Relaxed structures: GaBNP

In GaBNP, every P atom was replaced by As or Sb. Each began in the structure of GaBNP, and the atoms and the lattice relaxed within its symmetry.

GaBNP (Pmc21), relaxed in r2SCAN (our DFT code):
{"group": "Pmc2_1", "cell": {"a": 3.231, "b": 5.682, "c": 5.146}, "sites": [["B", "2a", 0, 0.3797, 0.5264], ["Ga", "2b", 0.5, 0.2133, 0.9646], ["N", "2a", 0, 0.3882, 0.8514], ["P", "2b", 0.5, 0.1992, 0.4077]]}

GaBNP (Pmc21), relaxed in PBEsol (our DFT code):
{"group": "Pmc2_1", "cell": {"a": 3.223, "b": 5.672, "c": 5.122}, "sites": [["B", "2a", 0, 0.3802, 0.5277], ["Ga", "2b", 0.5, 0.2138, 0.9634], ["N", "2a", 0, 0.3903, 0.85], ["P", "2b", 0.5, 0.199, 0.4089]]}

GaBNP (Pmc21), relaxed in LDA (VASP):
{"group": "Pmc2_1", "cell": {"a": 3.199, "b": 5.629, "c": 5.095}, "sites": [["B", "2a", 0, 0.38, 0.5281], ["Ga", "2b", 0.5, 0.2139, 0.9637], ["N", "2a", 0, 0.3901, 0.85], ["P", "2b", 0.5, 0.1985, 0.4082]]}

GaBNP (Pmc21), relaxed in BEEF-vdW (VASP):
{"group": "Pmc2_1", "cell": {"a": 3.257, "b": 5.738, "c": 5.176}, "sites": [["B", "2a", 0, 0.3804, 0.5254], ["Ga", "2b", 0.5, 0.2119, 0.9652], ["N", "2a", 0, 0.3898, 0.8499], ["P", "2b", 0.5, 0.2011, 0.4095]]}

GaBNP (Pmc21), relaxed in r2SCAN+SOC (our DFT code):
{"group": "Pmc2_1", "cell": {"a": 3.231, "b": 5.681, "c": 5.146}, "sites": [["B", "2a", 0, 0.3797, 0.5264], ["Ga", "2b", 0.5, 0.2134, 0.9646], ["N", "2a", 0, 0.3882, 0.8513], ["P", "2b", 0.5, 0.1992, 0.4077]]}

GaBNP (Pmc21), relaxed in HSE06 (our DFT code):
{"group": "Pmc2_1", "cell": {"a": 3.226, "b": 5.675, "c": 5.134}, "sites": [["B", "2a", 0, 0.3802, 0.5274], ["Ga", "2b", 0.5, 0.2146, 0.9635], ["N", "2a", 0, 0.389, 0.8508], ["P", "2b", 0.5, 0.1995, 0.4083]]}

GaBNP (Pmc21), relaxed in HSE12 (our DFT code):
{"group": "Pmc2_1", "cell": {"a": 3.22, "b": 5.664, "c": 5.129}, "sites": [["B", "2a", 0, 0.38, 0.5275], ["Ga", "2b", 0.5, 0.2149, 0.9636], ["N", "2a", 0, 0.3887, 0.851], ["P", "2b", 0.5, 0.1994, 0.4079]]}

GaBNAs (Pmc21), relaxed in PBEsol (our DFT code):
{"group": "Pmc2_1", "cell": {"a": 3.327, "b": 5.889, "c": 5.161}, "sites": [["As", "2b", 0.5, 0.1955, 0.4105], ["B", "2a", 0, 0.39, 0.5351], ["Ga", "2b", 0.5, 0.2251, 0.9524], ["N", "2a", 0, 0.3983, 0.852]]}

GaBNAs (Pmc21), relaxed in BEEF-vdW (VASP):
{"group": "Pmc2_1", "cell": {"a": 3.378, "b": 6.014, "c": 5.207}, "sites": [["As", "2b", 0.5, 0.1973, 0.4122], ["B", "2a", 0, 0.3922, 0.5341], ["Ga", "2b", 0.5, 0.2242, 0.9519], ["N", "2a", 0, 0.4003, 0.8518]]}

GaBNAs (Pmc21), relaxed in r2SCAN+SOC (our DFT code):
{"group": "Pmc2_1", "cell": {"a": 3.339, "b": 5.849, "c": 5.204}, "sites": [["As", "2b", 0.5, 0.1953, 0.4083], ["B", "2a", 0, 0.3871, 0.5331], ["Ga", "2b", 0.5, 0.2248, 0.9553], ["N", "2a", 0, 0.3945, 0.8533]]}

GaBNAs (Pmc21), relaxed in HSE06 (our DFT code):
{"group": "Pmc2_1", "cell": {"a": 3.332, "b": 5.835, "c": 5.2}, "sites": [["As", "2b", 0.5, 0.1954, 0.4085], ["B", "2a", 0, 0.3869, 0.534], ["Ga", "2b", 0.5, 0.2264, 0.9547], ["N", "2a", 0, 0.3951, 0.8529]]}

GaBNAs (Pmc21), relaxed in HSE12 (our DFT code):
{"group": "Pmc2_1", "cell": {"a": 3.323, "b": 5.82, "c": 5.197}, "sites": [["As", "2b", 0.5, 0.1954, 0.4079], ["B", "2a", 0, 0.3866, 0.534], ["Ga", "2b", 0.5, 0.2264, 0.9549], ["N", "2a", 0, 0.3944, 0.8531]]}

GaBNAs (Pmc21), relaxed in LDA (CP2K):
{"group": "Pmc2_1", "cell": {"a": 3.3, "b": 5.84, "c": 5.145}, "sites": [["As", "2b", 0.5, 0.1954, 0.4103], ["B", "2a", 0, 0.389, 0.5342], ["Ga", "2b", 0.5, 0.2247, 0.9543], ["N", "2a", 0, 0.398, 0.8512]]}

GaBNSb (Pmc21), unstable to distortion according to a learned potential, relaxed in PBEsol (our DFT code):
{"group": "Pmc2_1", "cell": {"a": 3.119, "b": 8.35, "c": 4.958}, "sites": [["B", "2a", 0, 0.4257, 0.5385], ["Ga", "2b", 0.5, 0.2885, 0.9357], ["N", "2a", 0, 0.4473, 0.8377], ["Sb", "2b", 0.5, 0.1782, 0.438]]}

GaBNSb (Pmc21), unstable to distortion according to a learned potential, relaxed in LDA (VASP):
{"group": "Pmc2_1", "cell": {"a": 3.093, "b": 8.248, "c": 4.927}, "sites": [["B", "2a", 0, 0.4257, 0.5389], ["Ga", "2b", 0.5, 0.2869, 0.9355], ["N", "2a", 0, 0.4464, 0.8384], ["Sb", "2b", 0.5, 0.1757, 0.4372]]}

GaBNSb (Pmc21), unstable to distortion according to a learned potential, relaxed in BEEF-vdW (VASP):
{"group": "Pmc2_1", "cell": {"a": 3.207, "b": 8.797, "c": 5.021}, "sites": [["B", "2a", 0, 0.4328, 0.542], ["Ga", "2b", 0.5, 0.2935, 0.9334], ["N", "2a", 0, 0.4519, 0.8357], ["Sb", "2b", 0.5, 0.1867, 0.439]]}

GaBNSb (Pmc21), unstable to distortion according to a learned potential, relaxed in r2SCAN+SOC (our DFT code):
{"group": "Pmc2_1", "cell": {"a": 3.228, "b": 8.726, "c": 4.895}, "sites": [["B", "2a", 0, 0.4254, 0.5362], ["Ga", "2b", 0.5, 0.3055, 0.9349], ["N", "2a", 0, 0.4473, 0.8421], ["Sb", "2b", 0.5, 0.1952, 0.4367]]}

GaBNSb (Pmc21), unstable to distortion according to a learned potential, relaxed in HSE06 (our DFT code):
{"group": "Pmc2_1", "cell": {"a": 3.219, "b": 8.823, "c": 4.869}, "sites": [["B", "2a", 0, 0.4247, 0.535], ["Ga", "2b", 0.5, 0.3098, 0.936], ["N", "2a", 0, 0.4489, 0.8411], ["Sb", "2b", 0.5, 0.1971, 0.4379]]}

GaBNSb (Pmc21), unstable to distortion according to a learned potential, relaxed in HSE12 (our DFT code):
{"group": "Pmc2_1", "cell": {"a": 3.215, "b": 8.803, "c": 4.857}, "sites": [["B", "2a", 0, 0.4244, 0.5348], ["Ga", "2b", 0.5, 0.3103, 0.9358], ["N", "2a", 0, 0.4486, 0.8417], ["Sb", "2b", 0.5, 0.1972, 0.4377]]}

GaBNAs (Pmc21), held on the lattice of GaBNP, relaxed in r2SCAN (our DFT code):
{"group": "Pmc2_1", "cell": {"a": 3.231, "b": 5.681, "c": 5.146}, "sites": [["As", "2b", 0.5, 0.1928, 0.4067], ["B", "2a", 0, 0.3841, 0.5342], ["Ga", "2b", 0.5, 0.2237, 0.9571], ["N", "2a", 0, 0.3936, 0.8521]]}

GaBNAs (Pmc21), held on the lattice of GaBNP, relaxed in PBEsol (our DFT code):
{"group": "Pmc2_1", "cell": {"a": 3.224, "b": 5.671, "c": 5.123}, "sites": [["As", "2b", 0.5, 0.1919, 0.4078], ["B", "2a", 0, 0.3846, 0.5355], ["Ga", "2b", 0.5, 0.2251, 0.9559], ["N", "2a", 0, 0.3962, 0.8508]]}

GaBNAs (Pmc21), held on the lattice of GaBNP, relaxed in BEEF-vdW (VASP):
{"group": "Pmc2_1", "cell": {"a": 3.257, "b": 5.738, "c": 5.176}, "sites": [["As", "2b", 0.5, 0.1937, 0.4082], ["B", "2a", 0, 0.3854, 0.5348], ["Ga", "2b", 0.5, 0.2236, 0.9562], ["N", "2a", 0, 0.3964, 0.8508]]}

GaBNAs (Pmc21), held on the lattice of GaBNP, relaxed in r2SCAN+SOC (our DFT code):
{"group": "Pmc2_1", "cell": {"a": 3.231, "b": 5.681, "c": 5.146}, "sites": [["As", "2b", 0.5, 0.1929, 0.4067], ["B", "2a", 0, 0.3841, 0.5342], ["Ga", "2b", 0.5, 0.2236, 0.957], ["N", "2a", 0, 0.3936, 0.8521]]}

GaBNAs (Pmc21), held on the lattice of GaBNP, relaxed in HSE06 (our DFT code):
{"group": "Pmc2_1", "cell": {"a": 3.227, "b": 5.674, "c": 5.134}, "sites": [["As", "2b", 0.5, 0.1927, 0.4071], ["B", "2a", 0, 0.3842, 0.5351], ["Ga", "2b", 0.5, 0.2253, 0.9561], ["N", "2a", 0, 0.3947, 0.8517]]}

GaBNAs (Pmc21), held on the lattice of GaBNP, relaxed in HSE12 (our DFT code):
{"group": "Pmc2_1", "cell": {"a": 3.221, "b": 5.663, "c": 5.13}, "sites": [["As", "2b", 0.5, 0.1927, 0.4067], ["B", "2a", 0, 0.3839, 0.5351], ["Ga", "2b", 0.5, 0.2254, 0.9562], ["N", "2a", 0, 0.3942, 0.852]]}

GaBNAs (Pmc21), held on the lattice of GaBNP, relaxed in LDA (CP2K):
{"group": "Pmc2_1", "cell": {"a": 3.2, "b": 5.636, "c": 5.104}, "sites": [["As", "2b", 0.5, 0.1923, 0.408], ["B", "2a", 0, 0.3842, 0.5346], ["Ga", "2b", 0.5, 0.2245, 0.9574], ["N", "2a", 0, 0.3963, 0.85]]}
